Relaxed structures: Rh5PtB6

One point defect at a time was put into Rh5PtB6: Rh vacancy (site 1 of 2); Rh vacancy (site 2 of 2); B interstitial. The perfect cell has 24 atoms. Its lattice was held, and the atoms relaxed.

A neutral Rh vacancy (site 1 of 2) in Rh5PtB6 (R32), 24-atom cell, relaxed in PBEsol (VASP):
{"group": "C2", "cell": {"a": 10.265, "b": 5.926, "c": 8.67, "beta": 113.24}, "sites": [["B", "4c", 0.0394, 0.8181, 0.6211], ["B", "4c", 0.0415, 0.3318, 0.1276], ["B", "4c", 0.1223, 0.8269, 0.8747], ["B", "4c", 0.1303, 0.3381, 0.3823], ["B", "4c", 0.2057, 0.8405, 0.1274], ["B", "4c", 0.211, 0.3419, 0.6172], ["Pt", "4c", 0.2408, 0.0086, 0.7454], ["Rh", "2a", 0, 0.6646, 0], ["Rh", "4c", 0.0782, 0.0052, 0.2531], ["Rh", "4c", 0.0825, 0.4871, 0.7467], ["Rh", "4c", 0.1655, 0.6689, 0.4995], ["Rh", "4c", 0.169, 0.1678, 0.008]]}

A neutral Rh vacancy (site 2 of 2) in Rh5PtB6 (R32), 24-atom cell, relaxed in PBEsol (VASP):
{"group": "R3", "cell": {"a": 5.926, "c": 23.9}, "sites": [["B", "9b", 0.0049, 0.6676, 0.5395], ["B", "9b", 0.01, 0.6729, 0.7898], ["B", "9b", 0.0104, 0.6764, 0.6276], ["B", "9b", 0.0126, 0.6748, 0.7099], ["Pt", "3a", 0, 0, 0.2475], ["Pt", "3a", 0, 0, 0.7503], ["Rh", "3a", 0, 0, 0.0831], ["Rh", "3a", 0, 0, 0.586], ["Rh", "3a", 0, 0, 0.9163], ["Rh", "9b", 0.0132, 0.3457, 0.1657], ["Rh", "9b", 0.0142, 0.3464, 0.0008]]}

A neutral B interstitial in Rh5PtB6 (R32), 24-atom cell, relaxed in PBEsol (VASP):
{"group": "R32", "cell": {"a": 5.926, "c": 23.9}, "sites": [["B", "3a", 0, 0, 0], ["B", "18f", 0.0011, 0.6726, 0.5412], ["B", "18f", 0.0054, 0.6897, 0.0396], ["Pt", "6c", 0, 0, 0.2481], ["Rh", "6c", 0, 0, 0.0877], ["Rh", "6c", 0, 0, 0.4188], ["Rh", "9d", 0, 0.3664, 0], ["Rh", "9e", 0, 0.3336, 0.5]]}
